Computed properties of La2PbZrO6 (R3)

This crystal was built from La2PbTiO6 (R3; itself made from BiFeO3 by substitution) by replacing Ti by Zr.

Method
Structure relaxed by HSE06 in the program VASP. Relaxed separately: r2SCAN (VASP) and the machine-learned potential SevenNet-0.

Computing times, on virtual CPUs of a shared AMD EPYC server
Method | k-points | One run
HSE06 (VASP) | 2×2×2 | 9 min on 2 CPUs
r2SCAN (VASP) | 6×6×6 | 5.7 min on 2 CPUs
r2SCANh (VASP) | 3×3×3 | 3.1 min on 16 CPUs
HSE06+BSE (VASP) | 5×5×5 | 20 min on 16 CPUs
SevenNet-0 | n/a | under 1 s on 1 CPU
One run is the wall time to compute the 10-atom cell from scratch, at fixed geometry with those k-points, plus any analysis of its bands, orbitals and charges, which differs between methods. Semilocal runs correct the energies, forces and stresses of HSE06 (VASP) for a coarse k-mesh, and a single run's time leaves them out. The time of a method with +BSE in its name includes its semilocal bands and screening, but not the run whose gap it borrows.

Spin-orbit coupling is left out of the properties listed below, though the crystal holds Pb. Optical values are for the mean permittivity over polarisations, from direct transitions, broadened by 0.1 eV or more, and lack excitons, local fields and phonons. They have a k-mesh of their own (8×8×8), which can leave them a few per cent off. For HSE06 they come from its own bands, often on a coarser mesh. The onset of absorption is not the band gap. In tests on known crystals, it was typically 23% too low in PBEsol and 8% too low in r2SCAN, but 9% too high with the hybrid HSE06. In tests on transparent crystals, the index at 589 nm was typically 11% too high in PBEsol and 6% too high in r2SCAN, and 3 or 4% off with the hybrid HSE06. The HSE06 k-mesh is coarse, which can put its gap about 0.1 eV off.

Structure
The crystal is trigonal (R3). Its primitive cell in extended XYZ format, in Å:
10
Lattice="3.01 1.7378 5.2109 -3.01 1.7378 5.2109 0 -3.4756 5.2109" pbc="T T T"
O -2.236 0.326 6.904
O 1.4 1.773 6.904
O 0.835 -2.099 6.904
O -0.78 1.802 9.72
O 1.95 -0.225 9.72
O -1.17 -1.576 9.72
Zr 0 0 0.224
La 0 0 3.588
La 0 0 11.302
Pb 0 0 7.767

La has 6 O at 2.35 to 2.52 Å; Zr has 6 O at 2.07 to 2.18 Å; Pb has 6 O at 2.42 to 2.77 Å.

Properties
Property | Method and value
Band gap (eV) | HSE06 gives 4.21, r2SCAN gives 3.44
Formation energy (eV/atom) | HSE06 gives −3.057, r2SCAN gives −3.218, SevenNet-0 gives −2.945
Volume per atom (Å³) | HSE06 gives 16.35, r2SCAN gives 16.32, SevenNet-0 gives 16.95
Onset of strong absorption (10 per μm), in eV | HSE06 gives 4.38, r2SCAN gives 3.63
Reflectance at 589 nm (%) | HSE06 gives 12.8, r2SCAN gives 15.6
Refractive index at 589 nm | HSE06 gives 2.11, r2SCAN gives 2.31

In HSE06 the gap is indirect; the valence edge is mainly O p and Pb s.

Stability
At 0 K, SevenNet-0 finds no imaginary vibration in a supercell of 80 atoms.